Crystal record: MnCuSi2 (P21)

This crystal was built from MnFeSi2 (P21) by replacing Fe by Cu.

VASP relaxed the cell in r2SCAN, with PBE PAW potentials (Si, Mn_pv, Cu), a 500 eV cutoff, Gaussian smearing of 0.1 eV. A copy was also relaxed with PBEsol (Quantum ESPRESSO) and the machine-learned potential PET-OMat-S.

Computing times, on virtual CPUs of a shared Intel Xeon server
Method | k-points | One run
r2SCAN (VASP) | 9×9×9 | not given
r2SCAN (GPAW) | 9×9×9 | 5.3 min on 8 CPUs
PBEsol (Quantum ESPRESSO) | 9×9×9 | not given
PET-OMat-S | n/a | under 1 s on 1 CPU
PBEsol+DMFT (w2dynamics) | 8×8×8 | not given
One run is the wall time to compute the 8-atom cell from scratch, at fixed geometry with those k-points, plus any analysis of its bands, orbitals and charges, which differs between methods. DMFT's k-points and times are for primitive cells, which can have fewer atoms, and one run covers its bands and all the iterations of its loop.

The properties listed below are for a state with no moment on Mn. The formation energy's elemental references include antiferromagnetic fcc Mn.

The crystal is monoclinic (P21). Its primitive cell in JSON:
{"lattice_angstrom": [[4.4847, 0.0, 0.0105], [0.0, 4.5656, 0.0], [-0.0195, 0.0, 4.5064]], "species": ["Si", "Si", "Si", "Si", "Mn", "Mn", "Cu", "Cu"], "fractional": [[0.14, 0.6969, 0.6168], [0.86, 0.1969, 0.3832], [0.34, 0.0197, 0.074], [0.66, 0.5197, 0.926], [0.1551, 0.5136, 0.1313], [0.8449, 0.0136, 0.8687], [0.3588, 0.2202, 0.5982], [0.6412, 0.7202, 0.4018]]}

Method | Formation energy (eV/atom) | Volume per atom (Å³) | Bulk modulus (GPa)
r2SCAN | −0.087 | 11.53 | n/a
PBEsol | −0.318 | 11.49 | n/a
PET-OMat-S | −0.209 | 11.84 | 172

It has no band gap in r2SCAN. Dynamical mean-field theory (PBEsol+DMFT in w2dynamics; U = 6 eV and J = 0.76 eV on Mn d) describes the paramagnet at 600 K. Such results depend on U and J. The paramagnet is a Fermi liquid. It has a mass enhancement of 1.3 and no large unscreened d moment.

At 0 K, PET-OMat-S finds no imaginary vibration in a supercell of 64 atoms.